Relaxed structures: Ti2Pd

In Ti2Pd, every Pd atom was replaced by Zn, Ir or Pt. Each began in the structure of Ti2Pd, and the atoms and the lattice relaxed within its symmetry.

Ti2Pd (I4/mmm), relaxed in HSE03 (our DFT code):
{"group": "I4/mmm", "cell": {"a": 3.078, "c": 10.069}, "sites": [["Pd", "2a", 0, 0, 0], ["Ti", "4e", 0, 0, 0.3353]]}

Ti2Zn (I4/mmm), relaxed in r2SCAN+SOC (our DFT code):
{"group": "I4/mmm", "cell": {"a": 3.024, "c": 10.544}, "sites": [["Ti", "4e", 0, 0, 0.3364], ["Zn", "2a", 0, 0, 0]]}

Ti2Zn (I4/mmm), relaxed in HSE06 (our DFT code):
{"group": "I4/mmm", "cell": {"a": 3.038, "c": 10.502}, "sites": [["Ti", "4e", 0, 0, 0.3345], ["Zn", "2a", 0, 0, 0]]}

Ti2Ir (I4/mmm), relaxed in r2SCAN+SOC (our DFT code):
{"group": "I4/mmm", "cell": {"a": 3.064, "c": 9.74}, "sites": [["Ir", "2a", 0, 0, 0], ["Ti", "4e", 0, 0, 0.3379]]}

Ti2Ir (I4/mmm), relaxed in HSE06 (our DFT code):
{"group": "I4/mmm", "cell": {"a": 3.039, "c": 9.804}, "sites": [["Ir", "2a", 0, 0, 0], ["Ti", "4e", 0, 0, 0.3378]]}

Ti2Pt (I4/mmm), relaxed in GAM (VASP):
{"group": "I4/mmm", "cell": {"a": 3.16, "c": 9.707}, "sites": [["Pt", "2a", 0, 0, 0], ["Ti", "4e", 0, 0, 0.335]]}

Ti2Pt (I4/mmm), relaxed in HSE03 (our DFT code):
{"group": "I4/mmm", "cell": {"a": 3.121, "c": 9.722}, "sites": [["Pt", "2a", 0, 0, 0], ["Ti", "4e", 0, 0, 0.3357]]}
